Tetragonal Hf5Fe4Zn from first principles

The starting structure is a calculated one from the Alexandria database (agm003645452).

How was it computed?
We optimised the atoms and lattice with plane-wave r2SCAN in our DFT code, keeping the symmetry. We then ran the hybrid HSE06 (our DFT code) on the result. For comparison we relaxed it with PBEsol (our DFT code).

Computing times, on virtual CPUs of a shared Intel Xeon server
Method | k-points | One run
r2SCAN (our DFT code) | 9×9×2 | 2.8 min on 1 CPU
r2SCAN (VASP) | 9×9×2 | not given
PBEsol (our DFT code) | 9×9×2 | 73 s on 1 CPU
r2SCAN (our DFT code, second run) | 9×9×2 | 79 s on 1 CPU
HSE06 (our DFT code) | 9×9×2 | 60 s on 8 CPUs
One run is the wall time to compute the 10-atom cell from scratch, at fixed geometry with those k-points, plus any analysis of its bands, orbitals and charges, which differs between methods.

The properties listed below are for a state with no moment on Fe. HSE06 tends to make a metal's bands too wide and its moments too large, so a GGA is often nearer to measurement. The density of states is a broadened average over interpolated bands, and can be 20% or more from the value at the Fermi level itself.

Where are the atoms?
The crystal is tetragonal (P4/mmm). Its primitive cell in JSON:
{"lattice_angstrom": [[3.1359, 0.0, 0.0], [0.0, 3.1359, 0.0], [0.0, 0.0, 15.982]], "species": ["Fe", "Fe", "Fe", "Fe", "Zn", "Hf", "Hf", "Hf", "Hf", "Hf"], "fractional": [[0.5, 0.5, 0.0977], [0.5, 0.5, 0.9023], [0.5, 0.5, 0.2936], [0.5, 0.5, 0.7064], [0.5, 0.5, 0.5], [0.0, 0.0, 0.0], [0.0, 0.0, 0.195], [0.0, 0.0, 0.805], [0.0, 0.0, 0.3906], [0.0, 0.0, 0.6094]]}

What is known of its stability?
At 0 K, PBEsol finds no imaginary vibration at the zone centre.

What does the calculation predict?
Formation energy (eV/atom): r2SCAN gives −0.136, PBEsol gives −0.313
Volume per atom (Å³): r2SCAN gives 15.72, PBEsol gives 15.37
Bulk modulus (GPa): PBEsol gives 170
Density of states at E_F (states/eV per atom): r2SCAN gives 0.24, HSE06 gives 0.14, PBEsol gives 0.47
Shear modulus (GPa): PBEsol gives 75

It has no band gap in r2SCAN, and the states at the Fermi level are mainly Hf d and Fe d. It has none in HSE06 either. With 12×12×3 k-points in place of 9×9×2, r2SCAN gives a density of states at E_F of 0.29 states/eV per atom.